Relaxed structures from a DFT study of interstitial Na in TeO2 (P41212)

They can include metastable forms and reference structures, such as a clean host or a free molecule. Learned potentials proposed many of the starting structures, and made any amorphous part.

A periodic cell (NaO32Te16, charge +1), relaxed in r2SCAN:
49
Lattice="-9.6885 0 0 0 -9.6885 0 -4.8443 -4.8443 7.7035" pbc="T T T"
O -2.995 -1.281 0.401
O -8.091 -6.092 0.543
O -3.123 -6.083 0.485
O -7.994 -1.152 0.485
Na -5.126 -6.91 1.234
O -3.92 -8.641 1.361
O -9.006 -3.577 1.398
O -4.183 -3.527 1.364
O -9.169 -8.509 1.451
Te -2.38 -7.038 1.931
Te -7.445 -2.263 1.912
Te -2.552 -2.304 1.949
Te -7.727 -7.239 1.989
O -6.187 -10.302 2.428
O -11.051 -5.342 2.442
O -11.03 -10.384 2.468
O -6.257 -5.535 2.557
O -3.74 -6.632 3.18
O -8.591 -11.459 3.327
O -3.772 -11.457 3.279
O -8.825 -6.662 3.373
Te -9.851 -9.842 3.835
Te -4.995 -9.822 3.804
Te -5.022 -4.911 3.807
Te -9.903 -4.878 3.885
O -11.429 -8.464 4.333
O -6.546 -8.399 4.285
O -6.551 -3.62 4.343
O -11.444 -3.577 4.359
O -10.357 -10.884 5.314
O -5.566 -10.874 5.261
O -10.495 -5.982 5.28
O -5.403 -6.018 5.295
Te -12.035 -7.371 5.724
Te -7.037 -7.294 5.717
Te -7.123 -12.23 5.783
Te -11.957 -12.226 5.855
O -8.362 -8.886 6.213
O -8.353 -4.238 6.216
O -13.172 -9.034 6.317
O -13.234 -4.133 6.315
O -5.92 -7.889 7.116
O -10.822 -7.83 7.134
O -10.78 -12.847 7.179
O -5.967 -12.783 7.162
Te -14.433 -14.434 7.625
Te -9.573 -9.336 7.557
Te -14.415 -9.498 7.659
Te -9.397 -4.866 7.659

A periodic cell (NaO32Te16, charge -1), relaxed in r2SCAN:
49
Lattice="-9.6885 0 0 0 -9.6885 0 -4.8443 -4.8443 7.7035" pbc="T T T"
O -3.031 -5.985 0.436
O -3.027 -1.228 0.439
O -7.897 -1.015 0.512
O -3.919 -8.507 1.235
O -8.791 -3.549 1.176
O -4.116 -3.577 1.323
O -9.32 -8.428 1.434
Te -2.469 -7.051 1.904
Te -8.186 -6.741 1.899
Te -2.53 -2.334 1.883
Te -7.382 -2.229 1.863
Na -5.645 -7.635 2.184
O -6.081 -10.265 2.449
O -6.157 -5.397 2.43
O -11.075 -10.362 2.539
O -11.211 -5.441 2.67
O -3.841 -6.671 3.148
O -3.767 -11.579 3.248
O -8.575 -11.442 3.246
Te -9.829 -9.772 3.819
Te -4.988 -4.885 3.773
Te -4.871 -9.919 3.851
O -8.842 -6.867 3.861
Te -9.836 -5.036 3.936
O -11.366 -8.338 4.286
O -6.561 -3.593 4.275
O -6.409 -8.49 4.36
O -11.174 -3.525 4.403
O -5.471 -5.974 5.237
O -5.478 -10.978 5.277
O -10.309 -10.764 5.349
O -10.536 -5.852 5.518
Te -7.149 -12.25 5.727
Te -7.054 -7.385 5.741
Te -11.902 -12.158 5.829
Te -12.005 -7.336 5.752
O -13.366 -8.896 6
O -8.371 -4.237 6.141
O -8.392 -8.961 6.224
O -13.24 -4.051 6.336
O -6.047 -12.83 7.124
O -10.721 -12.776 7.194
O -10.923 -8.004 7.151
O -5.945 -7.93 7.174
Te -14.261 -9.579 7.535
Te -14.421 -14.394 7.635
Te -9.481 -14.443 7.59
O -12.672 -10.882 7.552
Te -9.508 -9.55 7.623

A periodic cell (NaO32Te16, atomic moments summing to 0.7 μB), relaxed in r2SCAN:
49
Lattice="-9.6885 0 0 0 -9.6885 0 -4.8443 -4.8443 7.7035" pbc="T T T"
O -3.017 -5.96 0.439
O -3.063 -1.192 0.445
O -7.965 -1.078 0.507
O -8.831 -3.664 1.237
O -3.965 -8.453 1.277
O -4.127 -3.554 1.341
O -9.253 -8.418 1.405
Te -7.995 -6.9 1.813
Te -2.411 -7.009 1.896
Te -7.422 -2.266 1.87
Te -2.528 -2.308 1.866
O -6.1 -5.404 2.441
O -11.06 -10.344 2.483
O -6.122 -10.322 2.475
Na -5.456 -7.545 2.501
O -10.944 -5.428 2.454
O -8.622 -11.483 3.246
O -3.649 -6.518 3.228
O -3.741 -11.566 3.268
O -8.788 -6.77 3.66
Te -9.836 -9.807 3.813
Te -5.005 -4.789 3.807
Te -4.883 -9.973 3.851
Te -9.818 -4.971 3.929
O -11.371 -8.398 4.297
O -11.338 -3.617 4.349
O -6.622 -3.593 4.288
O -6.425 -8.477 4.393
O -5.477 -5.951 5.225
O -5.482 -11.009 5.288
O -10.326 -10.845 5.301
O -10.482 -5.925 5.427
Te -11.992 -7.357 5.738
Te -7.079 -7.34 5.729
Te -11.939 -12.209 5.792
Te -7.184 -12.242 5.759
O -13.367 -8.934 6.043
O -8.382 -8.929 6.241
O -8.403 -4.203 6.183
O -13.249 -4.094 6.315
O -6.054 -12.833 7.133
O -10.771 -12.78 7.164
O -10.914 -8.003 7.152
O -5.942 -7.816 7.176
Te -14.406 -9.511 7.511
Te -14.445 -14.413 7.614
Te -9.507 -14.405 7.641
O -12.883 -10.96 7.643
Te -9.507 -9.523 7.634

A periodic cell (NaO32Te16, charge -1), relaxed in r2SCAN:
49
Lattice="-9.6885 0 0 0 -9.6885 0 -4.8443 -4.8443 7.7035" pbc="T T T"
Te -9.557 -9.468 0.002
Te -4.733 -9.541 0.008
Te -8.843 -4.264 0.095
O -7.639 -5.941 0.46
O -3.241 -5.968 0.627
O -3.119 -1.082 0.552
O -8.127 -1.062 0.713
O -9.047 -8.217 1.321
O -4.196 -8.384 1.38
O -4.256 -3.462 1.394
Te -7.361 -7.108 1.924
Te -2.578 -2.257 1.921
Te -2.559 -7.103 1.956
O -9.117 -3.544 2.062
Te -7.468 -2.232 2.053
O -10.815 -10.404 2.398
O -6.1 -10.342 2.406
O -11.047 -5.466 2.439
O -6.026 -5.542 2.441
O -8.52 -6.484 3.254
O -3.637 -11.367 3.365
O -3.689 -6.621 3.406
O -8.365 -11.268 3.605
Te -9.791 -9.735 3.832
Te -4.927 -4.96 3.83
Te -9.87 -4.896 3.809
Te -4.97 -9.772 3.858
O -11.33 -8.318 4.049
O -6.634 -3.727 4.285
O -11.447 -3.521 4.287
O -6.58 -8.401 4.394
O -5.638 -10.93 5.177
O -10.532 -6.025 5.198
O -10.43 -10.748 5.29
O -5.482 -6 5.292
Te -12.039 -7.458 5.599
Te -7.237 -12.343 5.699
O -13.166 -9.191 5.677
Te -11.986 -12.183 5.768
Te -7.099 -7.238 5.783
O -8.395 -4.249 6.287
O -13.23 -4.135 6.3
O -8.335 -8.971 6.377
O -10.766 -7.958 6.932
O -10.778 -12.769 7.094
O -6.042 -12.728 7.106
Na -6.483 -9.993 7.124
O -5.998 -7.759 7.189
Te -9.638 -9.437 7.666

A periodic cell (NaO64Te32, charge +1), relaxed in r2SCAN:
97
Lattice="0 9.6885 -7.7035 9.6885 0 -7.7035 -9.6885 0 -7.7035" pbc="T T T"
O -1.297 9.028 -20.645
O 1.147 7.954 -19.752
Te -0.162 9.575 -19.238
O -1.706 6.028 -18.75
O 4.131 8.457 -17.888
O -0.683 8.463 -17.818
Te 2.529 7.186 -17.39
Te -2.277 7.134 -17.337
O -3.559 5.534 -16.811
O 1.329 5.521 -16.78
O 3.713 6.704 -15.962
O -5.986 6.629 -15.895
O -1.115 6.614 -15.943
Te 4.972 5.219 -15.523
Te -4.693 4.989 -15.408
Te 0.114 5.024 -15.421
Te -4.557 9.632 -15.435
O -3.015 8.368 -14.988
O -3.121 3.672 -14.92
O 1.747 8.524 -14.908
O -7.994 8.565 -14.883
O 6.624 8.572 -14.905
O 1.635 3.613 -14.833
O 0.484 1.224 -13.959
O -4.152 6.08 -13.968
O 0.666 6.112 -13.985
O 5.504 6.199 -14.026
Te -2.591 2.588 -13.469
Te -2.542 7.35 -13.452
Te -7.426 7.437 -13.48
Te 2.266 7.418 -13.477
Te 7.143 7.454 -13.472
Te 1.95 2.449 -13.393
O -6.159 4.188 -12.958
O -1.277 8.997 -12.962
O 3.555 9.025 -12.963
O -6.153 9.082 -12.993
O -1.391 4.267 -12.94
O 3.454 4.12 -12.839
O 5.984 3.053 -12.21
O -3.752 3.092 -12.071
O 1.14 7.95 -12.063
O -3.729 7.962 -12.127
O 5.993 7.956 -12.066
O 0.882 3.009 -11.982
Te -4.996 4.707 -11.573
Te -4.991 9.572 -11.597
Te -0.117 9.58 -11.6
Te 4.697 9.556 -11.561
Te 4.651 4.718 -11.535
Te 9.589 4.742 -11.52
Te -0.251 4.765 -11.524
O -1.709 1.227 -11.054
O 3.101 1.212 -11.052
O -6.609 6.039 -11.059
O -1.733 6.167 -11.083
O -6.583 1.184 -11.036
O 3.119 6.018 -11.013
O -5.518 3.64 -10.109
O 4.213 3.592 -10.087
O 9.017 3.615 -10.133
O -0.851 3.728 -10.073
O 4.172 8.432 -10.14
O -0.611 8.508 -10.115
Te -7.079 2.269 -9.582
Te -2.309 2.265 -9.591
Te 2.585 2.306 -9.61
Te 7.399 2.289 -9.645
Te 2.577 7.152 -9.606
Te -2.23 7.269 -9.627
O -3.478 0.539 -9.16
O -3.53 5.65 -9.182
O -8.415 0.697 -9.081
O 1.297 0.685 -9.118
O 6.113 0.695 -9.131
O 1.289 5.533 -9.11
O -5.919 1.678 -8.233
O 8.525 1.744 -8.238
O -1.111 1.771 -8.226
O 3.699 1.76 -8.192
O -1.122 6.668 -8.234
Te -9.608 0.107 -7.765
Te 0.152 0.147 -7.72
Te 4.996 0.163 -7.707
Te 0.152 5.019 -7.705
O -3.091 3.613 -7.188
O 1.715 3.688 -7.192
Na -5.121 2.772 -6.487
O -3.933 1.013 -6.33
O 0.674 1.253 -6.285
O 5.525 1.272 -6.281
O 0.685 6.133 -6.28
Te -2.354 2.629 -5.761
Te 2.265 2.577 -5.769
O -1.255 4.26 -5.253
O 1.111 3.098 -4.37
O -1.727 1.185 -3.36

A periodic cell (NaO64Te32, charge -1), relaxed in r2SCAN:
97
Lattice="0 9.6885 -7.7035 9.6885 0 -7.7035 -9.6885 0 -7.7035" pbc="T T T"
O -1.329 8.988 -20.587
O 1.162 7.943 -19.725
Te -0.169 9.578 -19.229
O -1.701 6.04 -18.716
O 4.313 8.352 -17.78
O -0.703 8.49 -17.784
Te 2.555 7.144 -17.374
Te -2.283 7.147 -17.293
O 1.102 5.731 -17.083
O -3.588 5.519 -16.795
O 3.58 6.471 -15.93
O -1.202 6.599 -15.88
O 1.883 3.69 -15.593
Te 0.276 4.918 -15.555
Te 0.042 0.125 -15.439
Te -4.708 4.957 -15.405
O -3.154 3.658 -14.857
O -3.1 8.402 -14.93
O 6.597 8.541 -14.881
O 1.821 8.558 -14.944
O -7.981 8.647 -14.798
O 0.855 6.092 -14.189
O -4.17 6.067 -13.973
O 5.502 6.114 -14.039
O 0.321 1.271 -13.948
Te 1.485 2.91 -13.547
Te -2.526 7.311 -13.506
Te -7.419 7.444 -13.461
Te 2.307 7.402 -13.529
Te 7.097 7.398 -13.463
Te -2.643 2.529 -13.42
Na 4.058 2.07 -13.084
O -1.319 8.983 -12.974
O 3.538 9.042 -12.968
O -6.179 4.202 -12.942
O 3.518 4.271 -12.919
O -6.041 9.041 -12.908
O -1.499 4.106 -12.735
O 5.957 3.09 -12.209
O 1.1 7.91 -12.154
O -3.87 2.983 -12.055
O -3.674 7.836 -12.082
O 5.928 7.861 -12.081
O 0.862 2.869 -11.556
Te -4.992 4.694 -11.562
Te 4.647 4.827 -11.562
Te 9.549 4.764 -11.553
Te -0.14 9.516 -11.606
Te 4.66 9.577 -11.553
Te -4.836 9.42 -11.505
Te -0.223 4.567 -11.412
O -6.552 6.07 -11.103
O -6.515 1.136 -11.038
O 3.26 1.16 -10.995
O -1.698 1.273 -11.042
O -1.745 6.107 -11.041
O 3.074 6.056 -11.025
O 4.185 3.644 -10.153
O 9.018 3.616 -10.159
O -5.548 3.67 -10.085
O 4.128 8.421 -10.128
O -0.661 8.485 -10.126
O -0.959 3.775 -9.858
Te 2.609 2.29 -9.653
Te 7.382 2.288 -9.679
Te -2.352 2.247 -9.557
Te -7.111 2.305 -9.584
Te -2.3 7.149 -9.605
Te 2.552 7.174 -9.601
O -3.529 0.493 -9.195
O 1.267 0.687 -9.155
O 6.122 0.69 -9.12
O 1.244 5.509 -9.135
O -3.612 5.572 -9.137
O -8.428 0.706 -9.028
O -5.909 1.717 -8.252
O 8.513 1.753 -8.281
O -1.191 1.682 -8.192
O 3.722 1.742 -8.199
O -1.153 6.604 -8.209
O 3.654 6.614 -8.189
Te -4.658 0.048 -7.761
Te 0.18 0.104 -7.734
Te 4.961 0.146 -7.72
Te -4.718 4.975 -7.726
Te 0.138 5.012 -7.697
O -3.023 3.693 -7.254
O 1.749 3.693 -7.206
O -3.963 1.169 -6.429
O 0.687 1.24 -6.321
O 5.469 1.229 -6.276
O 0.709 6.165 -6.311
Te -2.442 2.638 -5.801
Te 2.262 2.576 -5.781
O -1.335 4.276 -5.247
O 1.061 3.093 -4.438
O -1.754 1.189 -3.394

A periodic cell (NaO64Te32, atomic moments summing to 0.7 μB), relaxed in r2SCAN:
97
Lattice="0 9.6885 -7.7035 9.6885 0 -7.7035 -9.6885 0 -7.7035" pbc="T T T"
O -1.288 9.016 -20.634
O 1.159 7.942 -19.73
Te -0.145 9.576 -19.248
O -1.697 6.052 -18.72
O 4.308 8.268 -17.753
O -0.69 8.492 -17.807
Te 2.549 7.102 -17.341
Te -2.283 7.184 -17.33
O 1.094 5.647 -17.022
O -3.555 5.549 -16.787
O 3.56 6.428 -15.9
O -1.176 6.683 -15.894
Te 0.097 4.989 -15.55
Te 0.064 0.139 -15.454
O 1.639 3.613 -15.428
Te -4.691 4.972 -15.409
O -3.131 3.666 -14.881
O -3.103 8.432 -14.91
O 1.756 8.502 -14.924
O 6.606 8.554 -14.891
O -7.962 8.656 -14.8
O 0.773 5.999 -14.108
O 0.41 1.319 -13.979
O -4.155 6.072 -13.971
O 5.515 6.142 -14.024
Te 1.704 2.796 -13.569
Te -2.518 7.317 -13.515
Te -7.421 7.438 -13.466
Te 2.274 7.373 -13.51
Te 7.124 7.416 -13.478
Te -2.599 2.549 -13.448
O -6.131 4.176 -12.965
O -1.319 8.977 -12.962
O 3.545 8.99 -12.964
O -1.338 4.124 -12.877
O 3.601 4.247 -12.906
O -6.032 8.999 -12.878
Na 4.242 2.088 -12.789
O -3.754 3.061 -12.051
O 6.088 3.152 -12.143
O -3.657 7.792 -12.056
O 1.093 7.887 -12.123
O 5.977 7.908 -12.073
O 0.904 2.896 -11.701
Te -4.993 4.699 -11.557
Te -0.143 9.507 -11.59
Te 4.671 9.55 -11.56
Te -0.185 4.618 -11.454
Te 9.586 4.766 -11.549
Te 4.676 4.868 -11.522
Te -4.825 9.335 -11.471
O -1.699 1.247 -11.055
O -6.606 6.004 -11.073
O -1.743 6.05 -11.051
O -6.565 1.123 -11.05
O 3.078 6.049 -11.02
O 3.273 1.125 -10.936
O 4.219 3.639 -10.156
O 9.004 3.612 -10.179
O -5.526 3.609 -10.117
O 4.152 8.415 -10.131
O -0.66 8.453 -10.119
O -0.875 3.726 -9.941
Te 7.384 2.281 -9.683
Te -7.106 2.277 -9.622
Te -2.328 2.258 -9.589
Te 2.622 2.275 -9.617
Te -2.288 7.118 -9.615
Te 2.555 7.171 -9.587
O -3.53 0.54 -9.177
O -8.422 0.683 -9.075
O 1.295 0.691 -9.116
O 6.108 0.683 -9.117
O 1.27 5.527 -9.125
O -3.612 5.556 -9.126
O -5.938 1.722 -8.252
O 8.518 1.745 -8.278
O -1.167 1.716 -8.207
O 3.729 1.775 -8.159
O -1.153 6.592 -8.206
O 3.673 6.62 -8.188
Te -4.654 0.1 -7.735
Te 0.157 0.133 -7.721
Te 4.979 0.154 -7.693
Te -4.682 4.962 -7.689
Te 0.153 5.006 -7.7
O -2.993 3.732 -7.229
O 1.754 3.691 -7.196
O -3.972 1.229 -6.408
O 0.683 1.245 -6.298
O 5.497 1.24 -6.252
O 0.706 6.163 -6.312
Te 2.278 2.574 -5.776
Te -2.386 2.667 -5.792
O -1.248 4.29 -5.29
O 1.111 3.11 -4.401
O -1.75 1.16 -3.378

A periodic cell (NaO32Te16, charge -1), relaxed in r2SCAN:
49
Lattice="-9.6885 0 0 0 -9.6885 0 -4.8443 -4.8443 7.7035" pbc="T T T"
Te -0.078 -9.554 0.046
O -2.994 -1.194 0.434
O -8.154 -6.176 0.508
O -3.184 -6.06 0.501
O -8.072 -1.288 0.485
Na -7.132 -8.97 0.992
O -4.036 -3.531 1.193
O -4.104 -8.536 1.371
O -6.221 -4.75 1.546
O -8.995 -3.707 1.451
O -9.242 -8.679 1.612
Te -2.554 -7.122 1.915
Te -7.494 -2.38 1.899
Te -2.576 -2.352 1.915
Te -6.999 -6.377 2.127
O -11.018 -5.477 2.447
O -11.151 -10.357 2.482
O -6.202 -10.304 2.474
O -3.854 -11.517 3.192
O -8.659 -11.489 3.268
O -3.757 -6.713 3.294
O -8.437 -6.184 3.356
Te -9.87 -9.822 3.742
Te -4.965 -9.837 3.799
Te -9.923 -4.83 3.846
Te -5.102 -5.137 3.929
O -11.428 -8.46 4.337
O -6.413 -8.4 4.344
O -6.632 -3.644 4.33
O -11.666 -3.709 4.383
O -10.444 -10.969 5.155
O -5.534 -10.934 5.235
O -10.366 -6.024 5.233
O -5.304 -6.063 5.59
Te -7.14 -12.2 5.735
Te -11.999 -12.222 5.813
Te -11.984 -7.36 5.751
Te -7.057 -7.414 5.821
O -8.344 -8.953 6.154
O -8.296 -4.223 6.223
O -13.199 -8.995 6.334
O -13.226 -13.761 6.627
O -10.732 -12.816 7.076
O -10.771 -7.84 7.112
O -6.031 -12.718 7.176
O -6.022 -8.01 7.269
Te -9.569 -9.494 7.561
Te -9.372 -4.81 7.625
Te -14.357 -9.655 7.688

A periodic cell (NaO64Te32, charge -1), relaxed in r2SCAN:
97
Lattice="0 9.6885 -7.7035 9.6885 0 -7.7035 -9.6885 0 -7.7035" pbc="T T T"
O -1.394 9 -20.595
O 1.079 7.851 -19.798
Te -0.099 9.564 -19.368
O -1.659 6.048 -18.747
O 4.15 8.433 -17.863
O -0.67 8.538 -17.864
Te 2.545 7.12 -17.352
Te -2.182 7.183 -17.328
O 1.384 5.464 -16.767
O -3.439 5.55 -16.735
O -1.019 6.713 -15.95
O 3.753 6.663 -15.977
Te 4.927 5.03 -15.478
Te 0.191 4.929 -15.388
Te -4.614 4.985 -15.404
O 1.711 8.483 -14.96
O 1.466 3.491 -14.854
O -3.046 3.667 -14.89
O -8.014 8.329 -14.901
O -2.975 8.481 -14.935
O 6.673 8.547 -14.929
O 5.612 6.16 -14.157
O -4.098 6.127 -13.966
O 0.729 6.057 -13.954
O 0.479 0.97 -13.887
O 3.41 4.921 -13.851
Te -2.497 2.576 -13.454
Te -7.48 7.238 -13.48
Te 2.287 7.422 -13.508
Te 7.109 7.379 -13.495
Te -2.51 7.368 -13.446
Te 2.668 3.27 -13.289
O -6.135 4.183 -13.002
O -1.27 9.023 -12.962
O 3.539 9.103 -13.018
O -1.235 4.208 -12.943
O -6.169 8.957 -12.931
O 5.886 7.913 -12.164
O 5.96 2.94 -12.066
O -3.675 3.114 -12.086
O -3.686 7.946 -12.099
O 1.148 7.959 -12.102
O 1.282 3.454 -12.003
Te -5 4.692 -11.591
Te -0.143 4.875 -11.557
Te -4.989 9.532 -11.579
Te -0.122 9.538 -11.56
Te 4.693 9.531 -11.598
Te 4.568 4.536 -11.457
Te 9.542 4.692 -11.539
O -1.601 1.336 -11.127
O -6.601 6.008 -11.065
O -1.828 6.1 -11.125
O 3.212 1.261 -11.009
O 3.029 5.938 -11.006
O -5.559 3.541 -10.224
O -0.634 8.427 -10.153
O 4.175 8.391 -10.185
O 9.015 3.571 -10.115
O -0.664 3.746 -10.12
O 4.318 3.591 -9.788
Te -2.177 2.365 -9.665
Te -7.12 2.231 -9.616
Te 7.385 2.29 -9.647
Te -2.346 7.114 -9.614
Te 2.572 7.114 -9.6
Te 2.636 2.292 -9.541
O -3.353 0.616 -9.183
O -3.547 5.568 -9.218
O 1.34 0.663 -9.14
O 6.086 0.702 -9.129
O 1.284 5.516 -9.053
O -8.386 0.656 -8.905
O -5.888 1.692 -8.307
O -1.024 1.837 -8.276
O 8.499 1.73 -8.208
O -1.164 6.54 -8.246
O 3.743 6.589 -8.227
O 3.664 1.679 -8.085
Te -4.463 0.032 -7.804
Te 0.172 0.144 -7.763
Te 5.032 0.122 -7.676
Te 9.615 0.091 -7.716
Te 0.108 4.928 -7.722
O -3.136 3.629 -7.159
O 1.728 3.63 -7.21
Na -7.091 0.629 -6.71
O -4.101 1.15 -6.34
O 0.719 1.214 -6.306
O 5.6 1.233 -6.267
O 0.624 5.989 -6.234
Te -2.543 2.535 -5.764
Te 2.277 2.532 -5.774
O -1.321 4.165 -5.209
O 1.127 3.066 -4.386
O 3.034 1.087 -3.331
O -1.735 1.158 -3.322

A periodic cell (NaO32Te16, charge -1), relaxed in r2SCAN:
49
Lattice="-9.6885 0 0 0 -9.6885 0 -4.8443 -4.8443 7.7035" pbc="T T T"
Te -0.034 -4.663 0.005
Te -4.711 -4.549 0.013
Te -4.643 -9.479 0.056
O -2.942 -5.745 0.523
O -2.982 -0.98 0.573
O -8.043 -5.88 0.748
O -8.805 -8.622 1.194
O -4.048 -8.146 1.246
O -9.208 -3.305 1.218
O -4.166 -3.386 1.365
Te -2.426 -7.038 1.785
Na -7.717 -10.55 1.942
Te -7.439 -7.202 1.932
Te -2.438 -2.206 1.911
O -5.673 -10.114 2.284
O -10.679 -10.518 2.42
O -5.986 -5.687 2.544
O -10.851 -5.447 2.499
Te -7.616 -3.651 2.522
O -3.529 -6.604 3.269
O -3.448 -11.313 3.395
O -8.591 -6.827 3.41
O -8.26 -11.9 3.686
Te -4.787 -9.745 3.849
Te -4.73 -5.084 3.83
Te -9.936 -9.702 3.982
Te -9.839 -5.059 4.039
O -11.368 -8.561 4.258
O -6.582 -8.566 4.339
O -11.349 -3.583 4.367
O -6.456 -3.857 4.491
O -5.479 -10.992 5.091
O -5.274 -6.22 5.244
O -10.353 -10.889 5.401
O -10.497 -6.138 5.506
Te -7.133 -12.177 5.658
Te -7.137 -7.381 5.665
Te -11.973 -12.157 5.76
Te -12.14 -7.243 6.016
O -3.773 -3.979 5.951
O -8.566 -8.79 6.198
O -8.483 -4.073 6.244
O -13.394 -9.027 6.346
O -6.019 -12.771 7.145
O -11.023 -12.845 7.24
O -6.152 -7.977 7.157
O -11.012 -8.043 7.287
Te -4.717 -4.734 7.402
O -12.746 -6.009 7.457

A periodic cell (NaO32Te16, charge +1), relaxed in HSE06:
49
Lattice="-9.6885 0 0 0 -9.6885 0 -4.8443 -4.8443 7.7035" pbc="T T T"
O -3.002 -1.279 0.406
O -8.103 -6.093 0.543
O -3.128 -6.08 0.486
O -8.011 -1.154 0.491
Na -5.135 -6.907 1.226
O -3.915 -8.643 1.363
O -9.156 -8.509 1.442
O -8.996 -3.58 1.394
O -4.172 -3.527 1.364
Te -2.396 -7.02 1.927
Te -2.564 -2.292 1.949
Te -7.469 -2.245 1.917
Te -7.758 -7.215 1.992
O -6.19 -10.316 2.429
O -11.052 -5.35 2.448
O -11.027 -10.395 2.473
O -6.25 -5.543 2.554
O -3.735 -6.618 3.178
O -8.596 -11.447 3.33
O -3.768 -11.443 3.274
O -8.829 -6.653 3.375
Te -9.868 -9.858 3.841
Te -5.009 -9.839 3.797
Te -5.032 -4.921 3.806
Te -9.915 -4.891 3.89
O -11.42 -8.466 4.342
O -6.533 -8.402 4.289
O -6.535 -3.619 4.343
O -11.435 -3.579 4.362
O -10.371 -10.883 5.317
O -5.577 -10.877 5.251
O -10.51 -5.981 5.278
O -5.42 -6.017 5.286
Te -12.024 -7.384 5.725
Te -7.024 -7.308 5.718
Te -7.105 -12.25 5.786
Te -11.94 -12.249 5.858
O -8.359 -8.876 6.207
O -8.346 -4.229 6.217
O -13.17 -9.027 6.321
O -13.237 -4.125 6.321
O -5.915 -7.899 7.109
O -10.819 -7.843 7.13
O -10.787 -12.858 7.184
O -5.963 -12.795 7.16
Te -14.425 -14.426 7.621
Te -9.538 -9.309 7.553
Te -14.402 -9.485 7.658
Te -9.371 -4.847 7.659

A periodic cell (NaO32Te16, net moment 1 μB), relaxed in HSE06:
49
Lattice="-9.6885 0 0 0 -9.6885 0 -4.8443 -4.8443 7.7035" pbc="T T T"
O -3.028 -5.954 0.442
O -3.076 -1.186 0.447
O -7.978 -1.078 0.509
O -8.823 -3.663 1.23
O -3.969 -8.447 1.277
O -4.118 -3.549 1.337
O -9.237 -8.41 1.395
Te -7.998 -6.89 1.808
Te -2.429 -6.989 1.894
Te -7.441 -2.253 1.868
Te -2.543 -2.29 1.861
O -6.094 -5.406 2.448
O -11.055 -10.356 2.486
O -6.119 -10.34 2.48
Na -5.469 -7.547 2.511
O -10.944 -5.435 2.459
O -8.621 -11.471 3.244
O -3.651 -6.508 3.224
O -3.739 -11.555 3.267
O -8.793 -6.757 3.639
Te -9.848 -9.819 3.815
Te -5.017 -4.798 3.813
Te -4.899 -9.996 3.858
Te -9.826 -4.989 3.932
O -11.36 -8.401 4.3
O -6.614 -3.595 4.294
O -6.418 -8.484 4.401
O -11.327 -3.618 4.356
O -5.489 -5.954 5.22
O -5.491 -11.014 5.289
O -10.338 -10.846 5.295
O -10.488 -5.93 5.419
Te -11.974 -7.374 5.734
Te -7.064 -7.358 5.73
Te -7.167 -12.259 5.762
Te -11.923 -12.227 5.793
O -13.364 -8.925 6.05
O -8.385 -8.915 6.245
O -8.401 -4.187 6.185
O -13.251 -4.085 6.315
O -6.054 -12.846 7.132
O -10.915 -8.014 7.147
O -10.772 -12.79 7.161
O -5.946 -7.831 7.173
Te -14.384 -9.505 7.51
Te -14.427 -14.398 7.61
Te -9.492 -14.384 7.637
Te -9.493 -9.507 7.634
O -12.896 -10.956 7.656

A periodic cell (NaO32Te16, charge -1), relaxed in HSE06:
49
Lattice="-9.6885 0 0 0 -9.6885 0 -4.8443 -4.8443 7.7035" pbc="T T T"
O -3.043 -1.216 0.438
O -3.044 -5.977 0.452
O -7.921 -1.02 0.512
O -3.935 -8.494 1.239
O -8.768 -3.568 1.163
O -4.108 -3.568 1.318
O -9.303 -8.414 1.416
Te -2.486 -7.033 1.913
Te -8.202 -6.739 1.896
Te -2.544 -2.311 1.874
Te -7.4 -2.219 1.859
Na -5.665 -7.624 2.195
O -6.154 -5.391 2.446
O -11.066 -10.371 2.538
O -6.084 -10.275 2.457
O -11.196 -5.449 2.675
O -3.764 -11.564 3.242
O -8.577 -11.434 3.239
O -3.841 -6.659 3.159
Te -9.839 -9.782 3.821
O -8.856 -6.849 3.821
Te -5.001 -4.888 3.783
Te -4.887 -9.933 3.855
Te -9.837 -5.053 3.95
O -11.353 -8.344 4.29
O -6.555 -3.59 4.285
O -6.4 -8.495 4.369
O -11.172 -3.539 4.407
O -5.483 -5.975 5.234
O -5.489 -10.98 5.275
O -10.321 -10.767 5.338
O -10.531 -5.865 5.51
Te -7.133 -12.257 5.732
Te -11.984 -7.357 5.749
Te -7.03 -7.405 5.748
Te -11.887 -12.179 5.824
O -13.355 -8.896 6.007
O -8.372 -4.216 6.147
O -8.393 -8.949 6.232
O -13.241 -4.044 6.335
O -6.045 -12.838 7.12
O -10.923 -8.021 7.147
O -10.726 -12.785 7.185
O -5.943 -7.943 7.173
Te -14.229 -9.59 7.525
Te -14.408 -14.382 7.623
Te -9.472 -14.418 7.59
O -12.686 -10.887 7.56
Te -9.495 -9.535 7.625

A periodic cell (NaO32Te16, net moment 1 μB), relaxed in HSE06:
49
Lattice="-9.6885 0 0 0 -9.6885 0 -4.8443 -4.8443 7.7035" pbc="T T T"
O -2.978 -6.066 0.485
O -3.153 -1.315 0.521
O -7.991 -1.153 0.512
O -8.068 -6.056 0.558
Na -5.111 -6.695 1.007
O -3.988 -8.548 1.349
O -9.133 -8.485 1.407
O -9.05 -3.544 1.377
O -4.341 -3.49 1.75
Te -2.378 -7.056 1.941
Te -7.455 -2.283 1.91
Te -7.686 -7.222 1.965
Te -2.662 -2.349 2.041
O -11.031 -10.433 2.443
O -6.083 -10.398 2.415
O -10.999 -5.395 2.451
O -6.247 -5.585 2.588
O -3.703 -6.601 3.181
O -8.546 -11.44 3.332
O -8.774 -6.665 3.355
O -3.65 -11.38 3.497
Te -9.878 -9.868 3.813
Te -4.992 -9.816 3.817
Te -5.027 -4.951 3.833
Te -9.881 -4.912 3.884
O -6.479 -8.32 4.132
O -6.535 -3.597 4.341
O -11.425 -8.484 4.383
O -11.439 -3.637 4.352
O -10.392 -10.957 5.241
O -5.64 -10.797 5.279
O -10.455 -6.009 5.268
O -5.452 -6.037 5.314
Te -7.11 -7.39 5.624
Te -7.121 -12.252 5.79
Te -11.935 -12.229 5.806
O -8.43 -8.949 5.765
Te -12 -7.374 5.753
O -13.187 -8.988 6.341
O -13.219 -4.156 6.319
O -8.332 -4.248 6.262
O -6.047 -8.042 7.039
O -10.787 -12.838 7.14
O -5.94 -12.809 7.129
O -10.805 -7.775 7.172
Te -14.414 -14.433 7.616
Te -9.307 -9.079 7.569
Te -9.42 -14.513 7.685
Te -14.418 -9.499 7.66
